Trigonal Fe2Pt3Ni2 from first principles

Fe2Pt3Ni2 was modelled from Co2Pt3Ni2 (R3m; itself made from Co by substitution) by replacing Co by Fe.

How was it computed?
We optimised the atoms and lattice with plane-wave PBEsol in VASP, keeping the symmetry. For comparison we relaxed it with the machine-learned potential MACE-MPA-0.

Computing times, on virtual CPUs of a shared Intel Xeon server
Method | k-points | One run
PBEsol (VASP) | 15×15×15 | not given
MACE-MPA-0 | n/a | under 1 s on 1 CPU
PBEsol+DMFT (w2dynamics) | 14×14×14 | 23 min on 16 CPUs
One run is the wall time to compute the 7-atom cell from scratch, at fixed geometry with those k-points, plus any analysis of its bands, orbitals and charges, which differs between methods. DMFT's k-points and times are for primitive cells, which can have fewer atoms, and one run covers its bands and all the iterations of its loop.

The density of states is a broadened average over interpolated bands, and can be 20% or more from the value at the Fermi level itself. The spins were started parallel, and another order may lie lower.

Where are the atoms?
The crystal is trigonal (R3m). Its primitive cell in POSCAR format:
Fe2Pt3Ni2
1.0
-2.6613 0 0
1.3306 -2.3047 0
1.3306 0.7682 14.8289
Fe Ni Pt
2 2 3
Direct
0.9908 0.9954 0.9861
0.1489 0.5744 0.7233
0.5697 0.2848 0.8545
0.2899 0.145 0.4349
0.7193 0.8596 0.5789
0.8624 0.4312 0.2935
0.4191 0.7096 0.1287

What does the calculation predict?
Property | PBEsol | MACE-MPA-0
Formation energy (eV/atom) | −0.017 | −0.047
Spin moment per atom (μB) | 1.10 | n/a
Volume per atom (Å³) | 12.99 | 13.63
Bulk modulus (GPa) | n/a | 211
Density of states at E_F (states/eV per atom) | 1.15 | n/a

It has no band gap in PBEsol, and the states at the Fermi level are mainly Ni d, Pt d and Fe d. Dynamical mean-field theory (PBEsol+DMFT in w2dynamics; U = 6.6 eV and J = 0.82 eV on Fe d; U = 8.5 eV and J = 0.93 eV on Ni d) describes the paramagnet at 600 K. Such results depend on U and J. The paramagnet is a bad metal, in which d electrons of Fe scatter too strongly to form quasiparticles, so it has no mass enhancement. It has unscreened d moments of up to 2.5 μB.

What is known of its stability?
At 0 K, MACE-MPA-0 finds no imaginary vibration at the zone centre.